Trigonal Hf3Ti3Ir2 from first principles

This crystal was built from Ti3Ir (Pm-3n) by replacing 50% of the Ti by Zr in an ordered pattern, then replacing Zr by Hf.

The geometry is from r2SCAN (our DFT code, 500 eV cutoff) under symmetry constraints. Values from the hybrid HSE06 (our DFT code), PBEsol (VASP) and the machine-learned potential MACE-MPA-0 follow a separate relaxation.

Computing times, on virtual CPUs of a shared AMD EPYC server
Method | k-points | One run
r2SCAN (our DFT code) | 8×8×8 | 2.6 min on 1 CPU
r2SCAN (VASP) | 8×8×8 | not given
PBEsol (VASP) | 8×8×8 | not given
OFR2 (VASP) | 8×8×8 | not given
r2SCAN+rVV10 (our DFT code) | 8×8×8 | 1.8 min on 1 CPU
HSE06 (our DFT code) | 7×7×7 | 5.3 min on 8 CPUs
HISS (our DFT code) | 7×7×7 | 5 min on 8 CPUs
MACE-MPA-0 | n/a | under 1 s on 1 CPU
One run is the wall time to compute the 8-atom cell from scratch, at fixed geometry with those k-points, plus any analysis of its bands, orbitals and charges, which differs between methods.

HSE06 tends to make a metal's bands too wide and its moments too large, so a GGA is often nearer to measurement. The density of states is a broadened average over interpolated bands, and can be 20% or more from the value at the Fermi level itself.

Property | r2SCAN | HSE06 | PBEsol | MACE-MPA-0
Formation energy (eV/atom) | −0.527 | −0.507 | −0.518 | −0.463
Volume per atom (Å³) | 17.43 | 17.47 | 16.96 | 17.65
Density of states at E_F (states/eV per atom) | 1.13 | 0.81 | 1.19 | n/a

It has no band gap in r2SCAN, and the states at the Fermi level are mainly Ti d and Hf d. It has none in HSE06 or HISS either.

At 0 K, MACE-MPA-0 finds it unstable against strain.

data_Hf3Ti3Ir2
_symmetry_space_group_name_H-M 'R32'
_symmetry_Int_Tables_number 155
_cell_length_a 7.241
_cell_length_b 7.241
_cell_length_c 9.212
_cell_angle_alpha 90
_cell_angle_beta 90
_cell_angle_gamma 120
loop_
_atom_site_label
_atom_site_fract_x
_atom_site_fract_y
_atom_site_fract_z
Ti1 0 0.2591 0
Hf1 0 0.737 0.5
Ir1 0 0 0.2514